Relaxed structures: WSeTe

In WSeTe, every W atom was replaced by Nb, Mo or Re. Each began in the structure of WSeTe, and the atoms and the lattice relaxed within its symmetry.

ReSeTe (P63mc), held on the lattice of WSeTe, relaxed in PBE+D3(BJ) (VASP):
{"group": "P6_3mc", "cell": {"a": 3.388, "c": 13.234}, "sites": [["Re", "2b", "1/3", "2/3", 0.2588], ["Se", "2b", "1/3", "2/3", 0.8773], ["Te", "2b", "1/3", "2/3", 0.6139]]}
